Relaxed structures: ZrO2

The crystal structure of ZrO2 was changed from Pca21 to P21/c, fluorite, P42/nmc or rutile. The composition was held, and the atoms and the lattice relaxed within each structure's symmetry.

ZrO2 (P42/nmc), relaxed in PBE (GPAW):
{"group": "P4_2/nmc", "origin": 2, "cell": {"a": 3.611, "c": 5.266}, "sites": [["O", "4d", 0.25, 0.25, 0.0571], ["Zr", "2b", 0.25, 0.75, 0.75]]}

ZrO2 (P42/mnm), relaxed in PBE (GPAW):
{"group": "P4_2/mnm", "cell": {"a": 4.889, "c": 3.256}, "sites": [["O", "4f", 0.1942, 0.8058, 0.5], ["Zr", "2a", 0, 0, 0]]}
